Relaxed structures: VPd6Au2

Shear strain was applied to VPd6Au2 between [001] and [010]. The strain is the decrease of the right angle between them, in hundredths of a radian. Indices refer to the conventional cell of the ordered crystal (C2/m). Only the atoms relaxed in the strained cells.

VPd6Au2 (C2/m), spin-polarized, relaxed in r2SCAN:
{"group": "C2/m", "cell": {"a": 8.798, "b": 3.982, "c": 8.31, "beta": 108.17}, "sites": [["Au", "4i", 0.1667, 0.5, 0.2214], ["Pd", "4i", 0.0002, 0, 0.327], ["Pd", "4i", 0.1648, 0.5, 0.5553], ["Pd", "4i", 0.1657, 0.5, 0.8913], ["V", "2a", 0, 0, 0]]}

VPd6Au2 (C2/m), +1.5% shear strain between [001] and [010], spin-polarized, relaxed in r2SCAN:
{"group": "P-1", "cell": {"a": 3.982, "b": 4.82, "c": 8.31, "alpha": 106.17, "beta": 90.86, "gamma": 114.13}, "sites": [["Au", "2i", 0.3336, 0.6665, 0.7786], ["Pd", "2i", 0.0013, 0.0005, 0.327], ["Pd", "2i", 0.3337, 0.6686, 0.1087], ["Pd", "2i", 0.3356, 0.6703, 0.4447], ["V", "1a", 0, 0, 0]]}

VPd6Au2 (C2/m), +1.5% shear strain between [001] and [010], spin-polarized, relaxed in PBEsol:
{"group": "P-1", "cell": {"a": 3.922, "b": 4.768, "c": 8.23, "alpha": 96.04, "beta": 103.05, "gamma": 114.02}, "sites": [["Au", "2i", 0.4443, 0.1091, 0.78], ["Pd", "2i", 0.1088, 0.7736, 0.4448], ["Pd", "2i", 0.2266, 0.5609, 0.893], ["Pd", "2i", 0.3248, 0.3266, 0.3257], ["V", "1a", 0, 0, 0]]}

VPd6Au2 (C2/m), +3% shear strain between [001] and [010], spin-polarized, relaxed in r2SCAN:
{"group": "P-1", "cell": {"a": 3.983, "b": 4.812, "c": 8.291, "alpha": 96.45, "beta": 102.42, "gamma": 113.91}, "sites": [["Au", "2i", 0.4448, 0.1121, 0.7786], ["Pd", "2i", 0.1087, 0.7743, 0.4446], ["Pd", "2i", 0.2244, 0.5601, 0.8913], ["Pd", "2i", 0.3245, 0.3265, 0.327], ["V", "1a", 0, 0, 0]]}

VPd6Au2 (C2/m), +3% shear strain between [001] and [010], spin-polarized, relaxed in PBEsol:
{"group": "P-1", "cell": {"a": 3.922, "b": 4.759, "c": 8.206, "alpha": 96.43, "beta": 102.35, "gamma": 113.79}, "sites": [["Au", "2i", 0.4441, 0.1092, 0.78], ["Pd", "2i", 0.1084, 0.7736, 0.4448], ["Pd", "2i", 0.2263, 0.5611, 0.893], ["Pd", "2i", 0.3234, 0.3266, 0.3256], ["V", "1a", 0, 0, 0]]}

VPd6Au2 (C2/m), +4.5% shear strain between [001] and [010], spin-polarized, relaxed in r2SCAN:
{"group": "P-1", "cell": {"a": 3.983, "b": 4.804, "c": 8.267, "alpha": 96.83, "beta": 101.72, "gamma": 113.68}, "sites": [["Au", "2i", 0.4445, 0.1123, 0.7785], ["Pd", "2i", 0.1083, 0.7743, 0.4446], ["Pd", "2i", 0.224, 0.5605, 0.8913], ["Pd", "2i", 0.3234, 0.3263, 0.3269], ["V", "1a", 0, 0, 0]]}

VPd6Au2 (C2/m), +4.5% shear strain between [001] and [010], spin-polarized, relaxed in PBEsol:
{"group": "P-1", "cell": {"a": 3.923, "b": 4.751, "c": 8.182, "alpha": 96.81, "beta": 101.65, "gamma": 113.57}, "sites": [["Au", "2i", 0.4439, 0.1093, 0.7799], ["Pd", "2i", 0.108, 0.7736, 0.4447], ["Pd", "2i", 0.2261, 0.5614, 0.893], ["Pd", "2i", 0.322, 0.3264, 0.3255], ["V", "1a", 0, 0, 0]]}
